Relaxed structures: Hf4ZrSe5Te5

One point defect at a time was put into Hf4ZrSe5Te5: Se vacancy (site 3 of 5); Hf vacancy (site 2 of 4). The perfect cell has 45 atoms. Its lattice was held, and the atoms relaxed.

Hf4ZrSe5Te5 (P3m1), relaxed in r2SCAN+D3(BJ) (VASP):
{"group": "P3m1", "cell": {"a": 3.856, "c": 32.521}, "sites": [["Hf", "1a", 0, 0, 0.0026], ["Hf", "1a", 0, 0, 0.2027], ["Hf", "1a", 0, 0, 0.4045], ["Hf", "1a", 0, 0, 0.8045], ["Se", "1b", "1/3", "2/3", 0.249], ["Se", "1b", "1/3", "2/3", 0.4493], ["Se", "1b", "1/3", "2/3", 0.8495], ["Se", "1c", "2/3", "1/3", 0.1563], ["Se", "1c", "2/3", "1/3", 0.5435], ["Te", "1b", "1/3", "2/3", 0.0576], ["Te", "1b", "1/3", "2/3", 0.6467], ["Te", "1c", "2/3", "1/3", 0.3484], ["Te", "1c", "2/3", "1/3", 0.7485], ["Te", "1c", "2/3", "1/3", 0.9476], ["Zr", "1a", 0, 0, 0.5893]]}

Hf4ZrSe5Te5 (P3m1), relaxed in rev-vdW-DF2 (Quantum ESPRESSO):
{"group": "P3m1", "cell": {"a": 3.827, "c": 32.51}, "sites": [["Hf", "1a", 0, 0, 0.0027], ["Hf", "1a", 0, 0, 0.2026], ["Hf", "1a", 0, 0, 0.4044], ["Hf", "1a", 0, 0, 0.8044], ["Se", "1b", "1/3", "2/3", 0.2499], ["Se", "1b", "1/3", "2/3", 0.4502], ["Se", "1b", "1/3", "2/3", 0.8505], ["Se", "1c", "2/3", "1/3", 0.1551], ["Se", "1c", "2/3", "1/3", 0.543], ["Te", "1b", "1/3", "2/3", 0.0588], ["Te", "1b", "1/3", "2/3", 0.648], ["Te", "1c", "2/3", "1/3", 0.3471], ["Te", "1c", "2/3", "1/3", 0.7472], ["Te", "1c", "2/3", "1/3", 0.9465], ["Zr", "1a", 0, 0, 0.5896]]}

A neutral Se vacancy (site 3 of 5) in Hf4ZrSe5Te5 (P3m1), 45-atom cell, relaxed in r2SCAN+D3(BJ) (VASP):
{"group": "P31m", "cell": {"a": 6.679, "c": 32.521}, "sites": [["Hf", "3c", 0, 0.6663, 0.1959], ["Hf", "3c", 0, 0.6666, 0.5957], ["Hf", "3c", 0, 0.6667, 0.9976], ["Hf", "3c", 0, "2/3", 0.7975], ["Se", "1a", 0, 0, 0.8439], ["Se", "2b", "1/3", "2/3", 0.4577], ["Se", "2b", "1/3", "2/3", 0.8439], ["Se", "3c", 0, 0.3328, 0.5506], ["Se", "3c", 0, 0.3333, 0.7512], ["Se", "3c", 0, 0.3333, 0.151], ["Te", "1a", 0, 0, 0.0527], ["Te", "1a", 0, 0, 0.2516], ["Te", "1a", 0, 0, 0.6517], ["Te", "2b", "1/3", "2/3", 0.0527], ["Te", "2b", "1/3", "2/3", 0.2522], ["Te", "2b", "1/3", "2/3", 0.6517], ["Te", "3c", 0, 0.31, 0.3527], ["Te", "3c", 0, 0.3333, 0.9427], ["Zr", "3c", 0, 0.6186, 0.4073]]}

A neutral Se vacancy (site 3 of 5) in Hf4ZrSe5Te5 (P3m1), 45-atom cell, relaxed in rev-vdW-DF2 (Quantum ESPRESSO):
{"group": "P31m", "cell": {"a": 6.628, "c": 32.51}, "sites": [["Hf", "3c", 0, 0.6662, 0.1963], ["Hf", "3c", 0, 0.6665, 0.596], ["Hf", "3c", 0, 0.6667, 0.9974], ["Hf", "3c", 0, 0.6667, 0.7976], ["Se", "1a", 0, 0, 0.8451], ["Se", "2b", "1/3", "2/3", 0.4579], ["Se", "2b", "1/3", "2/3", 0.8451], ["Se", "3c", 0, 0.3329, 0.5499], ["Se", "3c", 0, 0.3332, 0.1502], ["Se", "3c", 0, 0.3333, 0.7502], ["Te", "1a", 0, 0, 0.0537], ["Te", "1a", 0, 0, 0.253], ["Te", "1a", 0, 0, 0.6531], ["Te", "2b", "1/3", "2/3", 0.0537], ["Te", "2b", "1/3", "2/3", 0.2537], ["Te", "2b", "1/3", "2/3", 0.6531], ["Te", "3c", 0, 0.3127, 0.3511], ["Te", "3c", 0, 0.3333, 0.9413], ["Zr", "3c", 0, 0.6221, 0.4069]]}

A neutral Hf vacancy (site 2 of 4) in Hf4ZrSe5Te5 (P3m1), 45-atom cell, relaxed in r2SCAN+D3(BJ) (VASP):
{"group": "P31m", "cell": {"a": 6.679, "c": 32.521}, "sites": [["Hf", "1a", 0, 0, 0.599], ["Hf", "1a", 0, 0, 0.7972], ["Hf", "1a", 0, 0, 0.9943], ["Hf", "2b", "1/3", "2/3", 0.1787], ["Hf", "2b", "1/3", "2/3", 0.599], ["Hf", "2b", "1/3", "2/3", 0.7972], ["Hf", "2b", "1/3", "2/3", 0.9945], ["Se", "3c", 0, 0.3333, 0.8434], ["Se", "3c", 0, 0.3357, 0.4632], ["Se", "3c", 0, 0.6667, 0.751], ["Se", "3c", 0, 0.6667, 0.5544], ["Se", "3c", 0, 0.6698, 0.1419], ["Te", "3c", 0, 0.3332, 0.0492], ["Te", "3c", 0, 0.3333, 0.6551], ["Te", "3c", 0, 0.458, 0.25], ["Te", "3c", 0, 0.6665, 0.939], ["Te", "3c", 0, 0.6704, 0.3603], ["Zr", "1a", 0, 0, 0.4189], ["Zr", "2b", "1/3", "2/3", 0.417]]}

A neutral Hf vacancy (site 2 of 4) in Hf4ZrSe5Te5 (P3m1), 45-atom cell, relaxed in rev-vdW-DF2 (Quantum ESPRESSO):
{"group": "P31m", "cell": {"a": 6.628, "c": 32.51}, "sites": [["Hf", "1a", 0, 0, 0.5994], ["Hf", "1a", 0, 0, 0.7973], ["Hf", "1a", 0, 0, 0.9941], ["Hf", "2b", "1/3", "2/3", 0.1786], ["Hf", "2b", "1/3", "2/3", 0.5994], ["Hf", "2b", "1/3", "2/3", 0.7973], ["Hf", "2b", "1/3", "2/3", 0.9942], ["Se", "3c", 0, 0.3333, 0.8446], ["Se", "3c", 0, 0.336, 0.4639], ["Se", "3c", 0, 0.6667, 0.75], ["Se", "3c", 0, 0.6667, 0.5538], ["Se", "3c", 0, 0.6754, 0.1412], ["Te", "3c", 0, 0.3333, 0.6565], ["Te", "3c", 0, 0.3335, 0.05], ["Te", "3c", 0, 0.4567, 0.2504], ["Te", "3c", 0, 0.6666, 0.9378], ["Te", "3c", 0, 0.6708, 0.3592], ["Zr", "1a", 0, 0, 0.4189], ["Zr", "2b", "1/3", "2/3", 0.4167]]}
